Relaxed structures: SrCu2SiS4

In SrCu2SiS4, one Si atom in 4 was replaced by Ge, Sb or Bi. All runs used one cell of 32 atoms, in which the atoms and the lattice relaxed.

SrCu2SiS4 (I-42m), relaxed in HISS:
{"group": "I-42m", "cell": {"a": 6.236, "c": 8.191}, "sites": [["Cu", "4d", 0, 0.5, 0.25], ["S", "8i", 0.1941, 0.1941, 0.6507], ["Si", "2b", 0, 0, 0.5], ["Sr", "2a", 0, 0, 0]]}

Ge substituting for Si in SrCu2SiS4 (I-42m), 1 in 4, relaxed in HISS:
{"group": "I-4m2", "cell": {"a": 8.837, "c": 16.446}, "sites": [["Cu", "16j", 0.2485, 0.2485, 0.874], ["Ge", "2b", 0, 0, 0.5], ["S", "8i", 0, 0.1938, 0.9249], ["S", "8i", 0, 0.1995, 0.4212], ["S", "8i", 0, 0.3053, 0.1756], ["S", "8i", 0, 0.3064, 0.6747], ["Si", "2a", 0, 0, 0], ["Si", "2c", 0, 0.5, 0.25], ["Si", "2d", 0, 0.5, 0.75], ["Sr", "4e", 0, 0, 0.2506], ["Sr", "4f", 0, 0.5, 0.5007]]}

Sb substituting for Si in SrCu2SiS4 (I-42m), 1 in 4, relaxed in r2SCAN:
{"group": "I-4m2", "cell": {"a": 8.797, "c": 17.007}, "sites": [["Cu", "16j", 0.2433, 0.2437, 0.8696], ["S", "8i", 0, 0.1961, 0.9257], ["S", "8i", 0, 0.2161, 0.4063], ["S", "8i", 0, 0.2993, 0.1792], ["S", "8i", 0, 0.3071, 0.6742], ["Sb", "2b", 0, 0, 0.5], ["Si", "2a", 0, 0, 0], ["Si", "2c", 0, 0.5, 0.25], ["Si", "2d", 0, 0.5, 0.75], ["Sr", "4e", 0, 0, 0.2554], ["Sr", "4f", 0, 0.5, 0.002]]}

Sb substituting for Si in SrCu2SiS4 (I-42m), 1 in 4, relaxed in PBEsol:
{"group": "I-4m2", "cell": {"a": 8.7, "c": 16.86}, "sites": [["Cu", "16j", 0.2419, 0.2449, 0.8693], ["S", "8i", 0, 0.1987, 0.9251], ["S", "8i", 0, 0.2164, 0.4041], ["S", "8i", 0, 0.2979, 0.1776], ["S", "8i", 0, 0.3053, 0.6732], ["Sb", "2b", 0, 0, 0.5], ["Si", "2a", 0, 0, 0], ["Si", "2c", 0, 0.5, 0.25], ["Si", "2d", 0, 0.5, 0.75], ["Sr", "4e", 0, 0, 0.2551], ["Sr", "4f", 0, 0.5, 0.0046]]}

Sb substituting for Si in SrCu2SiS4 (I-42m), 1 in 4, relaxed in r2SCAN+D3(BJ)-ATM:
{"group": "I-4m2", "cell": {"a": 8.815, "c": 16.584}, "sites": [["Cu", "16j", 0.2434, 0.2448, 0.8694], ["S", "8i", 0, 0.196, 0.9246], ["S", "8i", 0, 0.2157, 0.4051], ["S", "8i", 0, 0.3005, 0.1773], ["S", "8i", 0, 0.3064, 0.6735], ["Sb", "2b", 0, 0, 0.5], ["Si", "2a", 0, 0, 0], ["Si", "2c", 0, 0.5, 0.25], ["Si", "2d", 0, 0.5, 0.75], ["Sr", "4e", 0, 0, 0.2525], ["Sr", "4f", 0, 0.5, 0.0024]]}

Bi substituting for Si in SrCu2SiS4 (I-42m), 1 in 4, relaxed in r2SCAN (doubtful):
{"group": "I-4m2", "cell": {"a": 8.745, "c": 17.51}, "sites": [["Bi", "2b", 0, 0, 0.5], ["Cu", "16j", 0.2401, 0.2422, 0.1306], ["S", "8i", 0, 0.1962, 0.927], ["S", "8i", 0, 0.2249, 0.4045], ["S", "8i", 0, 0.2947, 0.1834], ["S", "8i", 0, 0.3086, 0.6744], ["Si", "2a", 0, 0, 0], ["Si", "2c", 0, 0.5, 0.25], ["Si", "2d", 0, 0.5, 0.75], ["Sr", "4e", 0, 0, 0.262], ["Sr", "4f", 0, 0.5, 0.5001]]}

Bi substituting for Si in SrCu2SiS4 (I-42m), 1 in 4, relaxed in PBEsol:
{"group": "I-4m2", "cell": {"a": 8.649, "c": 17.342}, "sites": [["Bi", "2b", 0, 0, 0.5], ["Cu", "16j", 0.2403, 0.2423, 0.8689], ["S", "8i", 0, 0.1992, 0.9265], ["S", "8i", 0, 0.2242, 0.4022], ["S", "8i", 0, 0.2936, 0.1815], ["S", "8i", 0, 0.3068, 0.6734], ["Si", "2a", 0, 0, 0], ["Si", "2c", 0, 0.5, 0.25], ["Si", "2d", 0, 0.5, 0.75], ["Sr", "4e", 0, 0, 0.2611], ["Sr", "4f", 0, 0.5, 0.0037]]}

Bi substituting for Si in SrCu2SiS4 (I-42m), 1 in 4, relaxed in r2SCAN+D3(BJ)-ATM:
{"group": "I-4m2", "cell": {"a": 8.786, "c": 16.931}, "sites": [["Bi", "2b", 0, 0, 0.5], ["Cu", "16j", 0.2423, 0.2424, 0.869], ["S", "8i", 0, 0.1963, 0.9256], ["S", "8i", 0, 0.223, 0.4024], ["S", "8i", 0, 0.2972, 0.1804], ["S", "8i", 0, 0.3074, 0.6738], ["Si", "2a", 0, 0, 0], ["Si", "2c", 0, 0.5, 0.25], ["Si", "2d", 0, 0.5, 0.75], ["Sr", "4e", 0, 0, 0.2567], ["Sr", "4f", 0, 0.5, 0.0022]]}
